Computed properties of TlGaSb2 (P4/mmm)

TlGaSb2 was derived from TlInBi2 (P4/mmm; itself made from TlBi by substitution) by replacing In by Ga, then replacing Bi by Sb.

How was it computed?
GPAW relaxed the cell in PBEsol, with GPAW's PBE PAW data sets, plane waves to 550 eV, Gaussian smearing of 0.1 eV.

Computing times, on virtual CPUs of a shared server
Method | k-points | One run
PBEsol (GPAW) | 11×11×5 | 2.1 min on 2 CPUs
r2SCAN+rVV10 (VASP) | 11×11×5 | not given
One run is the wall time to compute the 4-atom cell from scratch, at fixed geometry with those k-points, plus any analysis of its bands, orbitals and charges, which differs between methods.

The cell's proportions changed by 29% as it relaxed. A machine-learned potential finds that this structure, once disturbed, distorts and gains at least 118 meV per atom. The density of states is a broadened average over interpolated bands, and can be 20% or more from the value at the Fermi level itself. The Fermi velocity is from interpolated bands, which at times puts it 10 to 20% too low.

Where are the atoms?
The crystal is tetragonal (P4/mmm). Its primitive cell in JSON:
{"lattice_angstrom": [[3.7924, 0.0, 0.0], [0.0, 3.7924, 0.0], [0.0, 0.0, 7.043]], "species": ["Ga", "Tl", "Sb", "Sb"], "fractional": [[0.0, 0.0, 0.0], [0.0, 0.0, 0.5], [0.5, 0.5, 0.2072], [0.5, 0.5, 0.7928]]}

What is known of its stability?
In PBEsol it is unstable against its elements.

What does the calculation predict?
Method | Formation energy (eV/atom) | Volume per atom (Å³) | Density of states at E_F (states/eV per atom) | Mean Fermi velocity (10⁵ m/s)
PBEsol | 0.076 | 25.32 | 0.49 | 9.1

It has no band gap in PBEsol. The machine-learned potential PET-OMat-S has no result, as it relaxes the parent to another structure.